Relaxed structures: MgY2S4

In MgY2S4, one Y atom in 8 was replaced by Ti or Pb. All runs used one cell of 28 atoms, in which the atoms and the lattice relaxed.

MgY2S4 (I41/amd), relaxed in PBEsol (VASP):
{"group": "I4_1/amd", "origin": 2, "cell": {"a": 7.811, "c": 11.041}, "sites": [["Mg", "4b", 0, 0.25, 0.375], ["S", "16h", 0, 0.0095, 0.7546], ["Y", "8c", 0, 0, 0]]}

Ti substituting for Y in MgY2S4 (I41/amd), 1 in 8, spin-polarized, relaxed in PBEsol (VASP):
{"group": "P2/m", "cell": {"a": 7.715, "b": 7.773, "c": 10.924, "beta": 90.63}, "sites": [["Mg", "2m", 0.2502, 0, 0.3725], ["Mg", "2n", 0.2491, 0.5, 0.1212], ["S", "2m", 0.0138, 0, 0.7546], ["S", "2m", 0.4975, 0, 0.2284], ["S", "2n", 0.0136, 0.5, 0.7505], ["S", "2n", 0.495, 0.5, 0.746], ["S", "4o", 0.2508, 0.2564, 0.5065], ["S", "4o", 0.2679, 0.2284, 0.0016], ["Ti", "1d", 0.5, 0, 0], ["Y", "1a", 0, 0, 0], ["Y", "1f", 0, 0.5, 0.5], ["Y", "1h", 0.5, 0.5, 0.5], ["Y", "4o", 0.2575, 0.2479, 0.7552]]}

Pb substituting for Y in MgY2S4 (I41/amd), 1 in 8, relaxed in PBEsol (VASP):
{"group": "P2/m", "cell": {"a": 7.816, "b": 7.817, "c": 11.105, "beta": 90.02}, "sites": [["Mg", "2m", 0.2511, 0, 0.3762], ["Mg", "2n", 0.249, 0.5, 0.1282], ["Pb", "1a", 0, 0, 0], ["S", "2m", 0.0127, 0, 0.747], ["S", "2m", 0.4921, 0, 0.7555], ["S", "2n", 0.0108, 0.5, 0.7445], ["S", "2n", 0.492, 0.5, 0.7432], ["S", "4o", 0.2502, 0.2598, 0.5049], ["S", "4o", 0.2577, 0.2463, 0.9938], ["Y", "1d", 0.5, 0, 0], ["Y", "1f", 0, 0.5, 0.5], ["Y", "1h", 0.5, 0.5, 0.5], ["Y", "4o", 0.2516, 0.2499, 0.7488]]}
